Relaxed structures: GeTiO3

Sheets with different numbers of (0001) layers were taken from layered GeTiO3, stacked as in the bulk. Indices refer to the conventional cell of the ordered crystal (R-3). Each sheet stands free in vacuum, and its atoms and in-plane lattice relaxed.

GeTiO3 (R-3), relaxed in r2SCAN+rVV10 (doubtful):
{"group": "R-3", "cell": {"a": 4.966, "c": 19.39}, "sites": [["Ge", "6c", 0, 0, 0.3948], ["O", "18f", 0.0025, 0.34, 0.5547], ["Ti", "6c", 0, 0, 0.1733]]}

GeTiO3 (R-3), relaxed in rVV10:
{"group": "R-3", "cell": {"a": 5.064, "c": 19.119}, "sites": [["Ge", "6c", 0, 0, 0.392], ["O", "18f", 0.0005, 0.344, 0.4437], ["Ti", "6c", 0, 0, 0.16]]}

A sheet of GeTiO3 (R-3), 1 layer, relaxed in r2SCAN+rVV10 (doubtful):
10
Lattice="4.9635 0 0 -2.4817 4.2985 0 0 0 17.129" pbc="T T F"
Ge 2.482 1.433 6.523
O -0.798 1.438 7.502
O 1.636 2.888 7.502
O -0.837 4.271 7.502
Ti 0 0 8.46
Ti 0 2.866 8.669
O 0.798 1.428 9.627
O -1.644 2.893 9.627
O 0.846 4.276 9.627
Ge 2.482 1.433 10.606

A sheet of GeTiO3 (R-3), 1 layer, relaxed in rVV10:
10
Lattice="5.0555 0 0 -2.5278 4.3782 0 0 0 17.129" pbc="T T F"
Ge 2.528 1.459 6.498
O -0.793 1.464 7.485
O 1.657 2.96 7.485
O -0.864 4.333 7.485
Ti 0 0 8.422
Ti 0 2.919 8.707
O 0.793 1.455 9.644
O -1.664 2.964 9.644
O 0.871 4.337 9.644
Ge 2.528 1.459 10.631

A sheet of GeTiO3 (R-3), 2 layers, relaxed in r2SCAN+rVV10 (doubtful):
20
Lattice="4.9646 0 0 -2.4823 4.2995 0 0 0 23.5017" pbc="T T F"
Ge 2.482 1.433 6.472
O -0.798 1.436 7.45
O 1.638 2.891 7.45
O -0.84 4.272 7.45
Ti 0 0 8.44
Ti 0 2.866 8.581
O 0.798 1.432 9.571
O -1.641 2.893 9.571
O 0.844 4.274 9.571
Ge 2.482 1.433 10.549
Ge 0 0 12.953
O 1.685 0.002 13.931
O 4.121 1.458 13.931
O 1.641 2.84 13.931
Ti 0 2.866 14.921
Ti 2.482 1.433 15.062
O 0.84 1.46 16.052
O -1.638 2.842 16.052
O 0.798 4.297 16.052
Ge 0 0 17.03

A sheet of GeTiO3 (R-3), 2 layers, relaxed in rVV10:
20
Lattice="5.0594 0 0 -2.5297 4.3816 0 0 0 23.5017" pbc="T T F"
Ge 2.53 1.461 6.489
O -0.794 1.464 7.476
O 1.659 2.962 7.476
O -0.865 4.337 7.476
Ti 0 0 8.415
Ti 0 2.921 8.691
O 0.79 1.458 9.632
O -1.662 2.969 9.632
O 0.872 4.337 9.632
Ge 2.53 1.461 10.621
Ge 0 0 12.88
O 1.74 0.003 13.869
O 4.187 1.505 13.869
O 1.662 2.874 13.869
Ti 0 2.921 14.811
Ti 2.53 1.461 15.086
O 0.865 1.505 16.026
O -1.659 2.88 16.026
O 0.794 4.378 16.026
Ge 0 0 17.013
